Zr3TiTa4Si4 (Amm2)

Zr3TiTa4Si4 was built from ZrTaSi (I4/mmm) by replacing 25% of the Zr by Ti in an ordered pattern.

How was it computed?
r2SCAN: meta-GGA DFT (our DFT code), gave the structure
PBEsol: plane-wave DFT (our DFT code), relaxed for itself
PET-OMAD-S: machine-learned potential, relaxed for itself
TM: meta-GGA DFT (VASP), at the r2SCAN geometry

Computing times, on virtual CPUs of a shared AMD EPYC server
Method | k-points | One run
r2SCAN (our DFT code) | 6×6×6 | 1.9 min on 1 CPU
PBEsol (our DFT code) | 6×6×6 | 69 s on 1 CPU
TM (VASP) | 6×6×6 | not given
r2SCAN+SOC (our DFT code) | 6×6×6 | 3.1 min on 2 CPUs
PET-OMAD-S | n/a | under 1 s on 1 CPU
One run is the wall time to compute the 12-atom cell from scratch, at fixed geometry with those k-points, plus any analysis of its bands, orbitals and charges, which differs between methods.

TM is Tao and Mo's meta-GGA, which comes from an expansion of the density matrix. The density of states is a broadened average over interpolated bands, and can be 20% or more from the value at the Fermi level itself.

Where are the atoms?
data_Zr3TiTa4Si4
_symmetry_space_group_name_H-M 'Amm2'
_symmetry_Int_Tables_number 38
_cell_length_a 5.407
_cell_length_b 5.407
_cell_length_c 14.596
_cell_angle_alpha 90
_cell_angle_beta 90
_cell_angle_gamma 90
loop_
_atom_site_label
_atom_site_fract_x
_atom_site_fract_y
_atom_site_fract_z
Si1 0 0 0.6355
Si2 0.5 0 0.1321
Si3 0.5 0 0.8662
Si4 0 0 0.3661
Ti1 0 0 0.8257
Zr1 0.5 0 0.3221
Zr2 0.5 0 0.6779
Zr3 0 0 0.1778
Ta1 0.2493 0.2502 0.4992

What does the calculation predict?
Method | Formation energy (eV/atom) | Volume per atom (Å³) | Bulk modulus (GPa) | Density of states within 0.4 eV of E_F (states/eV per atom)
r2SCAN | −0.701 | 17.78 | n/a | 0.49
PBEsol | −0.701 | 17.40 | n/a | 0.53
PET-OMAD-S | −0.714 | 17.42 | 153 | n/a
TM | n/a | n/a | n/a | 0.53

It has no band gap in r2SCAN, and the states at the Fermi level are mainly Ta d and Zr d.

What is known of its stability?
At 0 K, PET-OMAD-S finds no imaginary vibration in a supercell of 48 atoms.